In2AlGaS2Te2 (C2)

This crystal was modelled from InGaSTe (C2; itself made from InTe by substitution) by replacing 50% of the Ga by Al in an ordered pattern.

Structure relaxed by PBE in the program VASP. Also run on that structure: the hybrid HSE06@PBE (GPAW). Relaxed separately: the machine-learned potential PET-OMAD-S.

Computing times, on virtual CPUs of a shared server
Method | k-points | One run
PBE (VASP) | 4×4×5 | not given
HSE06@PBE (GPAW) | 2×2×3 | 78 s on 2 CPUs
PET-OMAD-S | n/a | under 1 s on 1 CPU
One run is the wall time to compute the 8-atom cell from scratch, at fixed geometry with those k-points, plus any analysis of its bands, orbitals and charges, which differs between methods.

A machine-learned potential finds that this structure, once disturbed, distorts and gains at least 11 meV per atom. The HSE06@PBE k-mesh misses a band edge, which was reached by a step of 0.38 eV along the PBE bands. Spin-orbit coupling is left out of the properties listed below, though the crystal holds Te. The formation energy's elemental references include the S8 molecule. In PBE, the valence edge lies off the points of symmetry and was only roughly located, which at times puts the hole mass 10% or more off.

Monoclinic, C2 (No. 5), with a = 10.801 Å, b = 8.519 Å, c = 6.498 Å, β = 126.7°
S 4c (0.1357, 0.677, 0.346)
Al 2a (0, 0.894, 0)
Ga 2a (0, 0.501, 0)
In 2b (0, 0.045, 1/2), 2b (0, 0.533, 1/2)
Te 4c (0.3170, 0.837, 0.064)

Ga has 2 S at 2.35 and 2 Te at 2.65 Å.

At 0 K, PBE finds it unstable, with imaginary vibration at the zone centre (down to 61i cm⁻¹).

Method | Band gap (eV) | Formation energy (eV/atom) | Volume per atom (Å³) | Harmonic-mean hole mass (m_e)
PBE | 0.49 | −0.281 | 29.98 | 0.44
HSE06@PBE | 0.92 | n/a | n/a | n/a
PET-OMAD-S | n/a | −0.272 | 26.62 | n/a

In PBE the gap is indirect. Local-orbital PBEsol in the program CP2K disagrees on the band gap, giving 0.00 eV.